Relaxed structures: SnSi2O6

Biaxial strain was applied to SnSi2O6 in the (001) plane. Positive strain is tensile. Indices refer to the conventional cell of the ordered crystal (C2). The atoms and the rest of the lattice relaxed, so that the only stress is the imposed one.

SnSi2O6 (C2), -1.6% biaxial strain in the (001) plane, relaxed in PBEsol (VASP):
{"group": "C2", "cell": {"a": 9.051, "b": 4.792, "c": 5.724, "beta": 90.58}, "sites": [["O", "4c", 0.0654, 0.3161, 0.744], ["O", "4c", 0.1532, 0.7848, 0.1327], ["O", "4c", 0.2248, 0.8984, 0.58], ["Si", "4c", 0.2285, 0.2266, 0.6556], ["Sn", "2a", 0, 0.5483, 0]]}

SnSi2O6 (C2), -0.8% biaxial strain in the (001) plane, relaxed in PBEsol (VASP):
{"group": "C2", "cell": {"a": 9.125, "b": 4.831, "c": 5.705, "beta": 90.65}, "sites": [["O", "4c", 0.0677, 0.3153, 0.7459], ["O", "4c", 0.1519, 0.7818, 0.1328], ["O", "4c", 0.2254, 0.9022, 0.5784], ["Si", "4c", 0.2293, 0.2273, 0.656], ["Sn", "2a", 0, 0.5468, 0]]}

SnSi2O6 (C2), +0.8% biaxial strain in the (001) plane, relaxed in PBEsol (VASP):
{"group": "C2", "cell": {"a": 9.272, "b": 4.909, "c": 5.67, "beta": 90.77}, "sites": [["O", "4c", 0.0724, 0.3135, 0.7502], ["O", "4c", 0.1493, 0.7757, 0.1332], ["O", "4c", 0.2265, 0.9103, 0.5745], ["Si", "4c", 0.231, 0.2288, 0.6568], ["Sn", "2a", 0, 0.5433, 0]]}

SnSi2O6 (C2), +1.6% biaxial strain in the (001) plane, relaxed in PBEsol (VASP):
{"group": "C2", "cell": {"a": 9.346, "b": 4.948, "c": 5.651, "beta": 90.83}, "sites": [["O", "4c", 0.0746, 0.3126, 0.7525], ["O", "4c", 0.1481, 0.7726, 0.1334], ["O", "4c", 0.227, 0.9145, 0.5723], ["Si", "4c", 0.2318, 0.2297, 0.6573], ["Sn", "2a", 0, 0.5414, 0]]}

SnSi2O6 (C2), +1.6% biaxial strain in the (001) plane, other dimensions held, relaxed in PBEsol (VASP):
{"group": "C2", "cell": {"a": 9.346, "b": 4.948, "c": 5.687, "beta": 90.73}, "sites": [["O", "4c", 0.0753, 0.3128, 0.7536], ["O", "4c", 0.1475, 0.7711, 0.135], ["O", "4c", 0.2267, 0.9157, 0.5707], ["Si", "4c", 0.2323, 0.2301, 0.6572], ["Sn", "2a", 0, 0.5406, 0]]}
